Relaxed structures: La2Zn6SiGe

In La2Zn6SiGe, every Zn atom was replaced by Mg, Cd or Hg. Each began in the structure of La2Zn6SiGe, and the atoms and the lattice relaxed within its symmetry.

La2Zn6SiGe (Amm2), relaxed in HISS:
{"group": "Amm2", "cell": {"a": 5.945, "b": 5.956, "c": 10.848}, "sites": [["Ge", "2a", 0, 0, 0.3931], ["La", "2a", 0, 0, 0], ["La", "2b", 0.5, 0, 0.4996], ["Si", "2b", 0.5, 0, 0.895], ["Zn", "2a", 0, 0, 0.6236], ["Zn", "2b", 0.5, 0, 0.1205], ["Zn", "8f", 0.2553, 0.2466, 0.7545]]}

La2Mg6SiGe (Amm2), relaxed in PBEsol:
{"group": "Amm2", "cell": {"a": 6.131, "b": 6.13, "c": 12.682}, "sites": [["Ge", "2a", 0, 0, 0.5973], ["La", "2a", 0, 0, 0.0177], ["La", "2b", 0.5, 0, 0.5175], ["Mg", "2a", 0, 0, 0.3909], ["Mg", "2b", 0.5, 0, 0.8922], ["Mg", "8f", 0.2514, 0.2493, 0.2343], ["Si", "2b", 0.5, 0, 0.0974]]}

La2Mg6SiGe (Amm2), relaxed in HISS:
{"group": "Amm2", "cell": {"a": 6.192, "b": 6.194, "c": 12.691}, "sites": [["Ge", "2a", 0, 0, 0.4015], ["La", "2a", 0, 0, 0.9837], ["La", "2b", 0.5, 0, 0.4839], ["Mg", "2a", 0, 0, 0.6087], ["Mg", "2b", 0.5, 0, 0.1074], ["Mg", "8f", 0.2515, 0.2493, 0.7658], ["Si", "2b", 0.5, 0, 0.9014]]}

La2Mg6SiGe (Amm2), relaxed in HSE06:
{"group": "Amm2", "cell": {"a": 6.191, "b": 6.193, "c": 12.697}, "sites": [["Ge", "2a", 0, 0, 0.4018], ["La", "2a", 0, 0, 0.9835], ["La", "2b", 0.5, 0, 0.4836], ["Mg", "2a", 0, 0, 0.6093], ["Mg", "2b", 0.5, 0, 0.1078], ["Mg", "8f", 0.2516, 0.2492, 0.7655], ["Si", "2b", 0.5, 0, 0.9017]]}

La2Cd6SiGe (Amm2), relaxed in PBEsol:
{"group": "Amm2", "cell": {"a": 6.195, "b": 6.196, "c": 11.885}, "sites": [["Cd", "2a", 0, 0, 0.6173], ["Cd", "2b", 0.5, 0, 0.1132], ["Cd", "8f", 0.2538, 0.2489, 0.7593], ["Ge", "2a", 0, 0, 0.4015], ["La", "2a", 0, 0, 0.9894], ["La", "2b", 0.5, 0, 0.4902], ["Si", "2b", 0.5, 0, 0.9012]]}

La2Cd6SiGe (Amm2), relaxed in HISS:
{"group": "Amm2", "cell": {"a": 6.257, "b": 6.259, "c": 12.058}, "sites": [["Cd", "2a", 0, 0, 0.6165], ["Cd", "2b", 0.5, 0, 0.1129], ["Cd", "8f", 0.2534, 0.2488, 0.7596], ["Ge", "2a", 0, 0, 0.4015], ["La", "2a", 0, 0, 0.9892], ["La", "2b", 0.5, 0, 0.49], ["Si", "2b", 0.5, 0, 0.9014]]}

La2Cd6SiGe (Amm2), relaxed in HSE06:
{"group": "Amm2", "cell": {"a": 6.269, "b": 6.269, "c": 12.106}, "sites": [["Cd", "2a", 0, 0, 0.6168], ["Cd", "2b", 0.5, 0, 0.1131], ["Cd", "8f", 0.2535, 0.2488, 0.7594], ["Ge", "2a", 0, 0, 0.4021], ["La", "2a", 0, 0, 0.9887], ["La", "2b", 0.5, 0, 0.4894], ["Si", "2b", 0.5, 0, 0.9021]]}

La2Hg6SiGe (Amm2), unstable to distortion according to a learned potential, relaxed in PBEsol:
{"group": "Amm2", "cell": {"a": 6.325, "b": 6.327, "c": 11.625}, "sites": [["Ge", "2a", 0, 0, 0.3974], ["Hg", "2a", 0, 0, 0.6154], ["Hg", "2b", 0.5, 0, 0.1088], ["Hg", "8f", 0.2554, 0.2487, 0.7609], ["La", "2a", 0, 0, 0.9929], ["La", "2b", 0.5, 0, 0.4946], ["Si", "2b", 0.5, 0, 0.8969]]}

La2Hg6SiGe (Amm2), unstable to distortion according to a learned potential, relaxed in HISS:
{"group": "Amm2", "cell": {"a": 6.354, "b": 6.362, "c": 11.755}, "sites": [["Ge", "2a", 0, 0, 0.3981], ["Hg", "2a", 0, 0, 0.6152], ["Hg", "2b", 0.5, 0, 0.1096], ["Hg", "8f", 0.2549, 0.2485, 0.7602], ["La", "2a", 0, 0, 0.9932], ["La", "2b", 0.5, 0, 0.4945], ["Si", "2b", 0.5, 0, 0.8982]]}

La2Hg6SiGe (Amm2), unstable to distortion according to a learned potential, relaxed in HSE06:
{"group": "Amm2", "cell": {"a": 6.366, "b": 6.374, "c": 11.825}, "sites": [["Ge", "2a", 0, 0, 0.3991], ["Hg", "2a", 0, 0, 0.6155], ["Hg", "2b", 0.5, 0, 0.1098], ["Hg", "8f", 0.2549, 0.2486, 0.7602], ["La", "2a", 0, 0, 0.9921], ["La", "2b", 0.5, 0, 0.4934], ["Si", "2b", 0.5, 0, 0.899]]}

La2Hg6SiGe (Amm2), held on the lattice of La2Zn6SiGe, relaxed in r2SCAN:
{"group": "Amm2", "cell": {"a": 5.958, "b": 5.965, "c": 10.697}, "sites": [["Ge", "2a", 0, 0, 0.3925], ["Hg", "2a", 0, 0, 0.6119], ["Hg", "2b", 0.5, 0, 0.105], ["Hg", "8f", 0.2546, 0.2494, 0.7621], ["La", "2a", 0, 0, 0.0001], ["La", "2b", 0.5, 0, 0.501], ["Si", "2b", 0.5, 0, 0.8909]]}

La2Hg6SiGe (Amm2), held on the lattice of La2Zn6SiGe, relaxed in PBEsol:
{"group": "Amm2", "cell": {"a": 5.894, "b": 5.903, "c": 10.604}, "sites": [["Ge", "2a", 0, 0, 0.3926], ["Hg", "2a", 0, 0, 0.6118], ["Hg", "2b", 0.5, 0, 0.1049], ["Hg", "8f", 0.2545, 0.2495, 0.7624], ["La", "2a", 0, 0, 0.9995], ["La", "2b", 0.5, 0, 0.5004], ["Si", "2b", 0.5, 0, 0.891]]}

La2Hg6SiGe (Amm2), held on the lattice of La2Zn6SiGe, relaxed in HISS:
{"group": "Amm2", "cell": {"a": 5.946, "b": 5.958, "c": 10.846}, "sites": [["Ge", "2a", 0, 0, 0.3939], ["Hg", "2a", 0, 0, 0.6117], ["Hg", "2b", 0.5, 0, 0.1058], ["Hg", "8f", 0.2542, 0.2491, 0.762], ["La", "2a", 0, 0, 0.9983], ["La", "2b", 0.5, 0, 0.499], ["Si", "2b", 0.5, 0, 0.893]]}

La2Hg6SiGe (Amm2), held on the lattice of La2Zn6SiGe, relaxed in HSE06:
{"group": "Amm2", "cell": {"a": 5.962, "b": 5.973, "c": 10.889}, "sites": [["Ge", "2a", 0, 0, 0.3942], ["Hg", "2a", 0, 0, 0.6119], ["Hg", "2b", 0.5, 0, 0.1059], ["Hg", "8f", 0.2543, 0.2491, 0.7619], ["La", "2a", 0, 0, 0.9981], ["La", "2b", 0.5, 0, 0.4988], ["Si", "2b", 0.5, 0, 0.8933]]}
